Relaxed structures: HfNBr

Sheets with different numbers of (001) layers were taken from layered HfNBr, stacked as in the bulk. Each sheet stands free in vacuum, and its atoms and in-plane lattice relaxed.

A sheet of HfNBr (Pmmn), 1 layer, relaxed in PBE+D3(BJ) (VASP):
6
Lattice="4.1009 0 0 0 3.5531 0 0 0 18.8686" pbc="T T F"
Br 0 0 6.49
Hf 0 1.777 8.571
N 2.05 1.777 9.126
N 0 0 9.742
Hf 2.05 0 10.298
Br 2.05 1.777 12.379

A sheet of HfNBr (Pmmn), 2 layers, relaxed in PBE+D3(BJ) (VASP):
12
Lattice="4.1025 0 0 0 3.5527 0 0 0 27.4924" pbc="T T F"
Br 0 0 6.486
Hf 0 1.776 8.567
N 2.051 1.776 9.119
N 0 0 9.739
Hf 2.051 0 10.291
Br 2.051 1.776 12.366
Br 0 0 15.126
Hf 0 1.776 17.201
N 2.051 1.776 17.754
N 0 0 18.373
Hf 2.051 0 18.926
Br 2.051 1.776 21.006
